Ga4Lu3InO12 (R3)

This crystal was derived from GaAlO3 (R3; itself made from Al2O3 by substitution) by replacing Al by Sc, then replacing Sc by Lu, then replacing 25% of the Lu by In in an ordered pattern. Its cell repeats the parent's along one axis only, so it is a superlattice, whose gap and energy can be far from those of a well-mixed alloy.

The DFT code relaxed the cell in PBEsol, with the DFT code's soft PAW datasets, plane waves to 420 eV, Gaussian smearing of 0.02 eV. That geometry also served for the hybrid HSEsol. A copy was also relaxed with the machine-learned potential SevenNet-l3i5.

Computing times, on virtual CPUs of a shared Intel Xeon (Granite Rapids) server
Method | k-points | One run
PBEsol | 4×4×4 | 2.7 min on 1 CPU
r2SCAN | 4×4×4 | 58 s on 1 CPU
HSEsol | 2×2×2 | 2.2 min on 1 CPU
SevenNet-l3i5 | n/a | 1.6 s on 1 CPU
One run is the wall time to compute the 20-atom cell from scratch, at fixed geometry with those k-points, plus any analysis of its bands, orbitals and charges, which differs between methods.

{"space_group": "R3 (No. 146, hexagonal axes)", "abc_angstrom": [5.401, 5.401, 27.972], "angles": [90, 90, 120], "sites": [["O", "9b", 0.0351, 0.2982, 0.2047], ["O", "9b", 0.3726, 0.0692, 0.0376], ["O", "9b", 0.2951, 0.3045, 0.2937], ["O", "9b", 0.3639, 0.316, 0.1277], ["In", "3a", 0, 0, 0.9978], ["Lu", "3a", 0, 0, 0.4957], ["Lu", "3a", 0, 0, 0.3552], ["Lu", "3a", 0, 0, 0.8583], ["Ga", "3a", 0, 0, 0.2497], ["Ga", "3a", 0, 0, 0.7506], ["Ga", "3a", 0, 0, 0.1506], ["Ga", "3a", 0, 0, 0.6508]]}

Method | Band gap (eV) | Formation energy (eV/atom) | Volume per atom (Å³) | Harmonic-mean electron mass (m_e)
PBEsol | 2.55 | −2.379 | 11.78 | 0.288
HSEsol | 4.25 | n/a | n/a | n/a
SevenNet-l3i5 | n/a | −2.365 | 12.15 | n/a

In PBEsol the gap is indirect; the valence edge is mainly O p.